Relaxed structures: AuSn8Sb

Hydrostatic pressure was applied to AuSn8Sb. The atoms and the lattice relaxed at each pressure.

AuSn8Sb (C222), unstable to distortion according to a learned potential, relaxed in LAK (VASP):
{"group": "C222", "cell": {"a": 6.66, "b": 13.326, "c": 6.953}, "sites": [["Au", "2c", 0, 0.5, 0.5], ["Sb", "2a", 0, 0, 0], ["Sn", "8l", 0.1709, 0.3599, 0.159], ["Sn", "8l", 0.1954, 0.1385, 0.6112]]}

AuSn8Sb (C222), at 2 GPa, relaxed in r2SCAN (our DFT code):
{"group": "C222", "cell": {"a": 6.436, "b": 12.317, "c": 6.704}, "sites": [["Au", "2c", 0, 0.5, 0.5], ["Sb", "2a", 0, 0, 0], ["Sn", "8l", 0.1368, 0.3574, 0.1817], ["Sn", "8l", 0.1714, 0.1369, 0.6468]]}

AuSn8Sb (C222), at 2 GPa, relaxed in PBE (VASP):
{"group": "C222", "cell": {"a": 6.555, "b": 12.354, "c": 6.723}, "sites": [["Au", "2c", 0, 0.5, 0.5], ["Sb", "2a", 0, 0, 0], ["Sn", "8l", 0.1376, 0.3585, 0.1828], ["Sn", "8l", 0.1697, 0.1358, 0.6498]]}

AuSn8Sb (C222), at 4 GPa, relaxed in r2SCAN (our DFT code):
{"group": "C222", "cell": {"a": 6.368, "b": 12.166, "c": 6.657}, "sites": [["Au", "2c", 0, 0.5, 0.5], ["Sb", "2a", 0, 0, 0], ["Sn", "8l", 0.1358, 0.3571, 0.1812], ["Sn", "8l", 0.1691, 0.1372, 0.6483]]}

AuSn8Sb (C222), at 4 GPa, relaxed in PBE (VASP):
{"group": "C222", "cell": {"a": 6.477, "b": 12.177, "c": 6.679}, "sites": [["Au", "2c", 0, 0.5, 0.5], ["Sb", "2a", 0, 0, 0], ["Sn", "8l", 0.1366, 0.3581, 0.1819], ["Sn", "8l", 0.1675, 0.1362, 0.6508]]}

AuSn8Sb (C222), at 8 GPa, relaxed in r2SCAN (our DFT code):
{"group": "C222", "cell": {"a": 6.257, "b": 11.938, "c": 6.568}, "sites": [["Au", "2c", 0, 0.5, 0.5], ["Sb", "2a", 0, 0, 0], ["Sn", "8l", 0.1353, 0.3569, 0.1801], ["Sn", "8l", 0.1663, 0.1377, 0.6501]]}

AuSn8Sb (C222), at 8 GPa, relaxed in PBE (VASP):
{"group": "C222", "cell": {"a": 6.354, "b": 11.89, "c": 6.609}, "sites": [["Au", "2c", 0, 0.5, 0.5], ["Sb", "2a", 0, 0, 0], ["Sn", "8l", 0.1351, 0.3577, 0.1806], ["Sn", "8l", 0.1642, 0.1366, 0.6521]]}

AuSn8Sb (C222), at 8 GPa, relaxed in LAK (VASP):
{"group": "C222", "cell": {"a": 6.362, "b": 12.202, "c": 6.675}, "sites": [["Au", "2c", 0, 0.5, 0.5], ["Sb", "2a", 0, 0, 0], ["Sn", "8l", 0.1356, 0.3568, 0.1813], ["Sn", "8l", 0.1684, 0.1376, 0.6496]]}
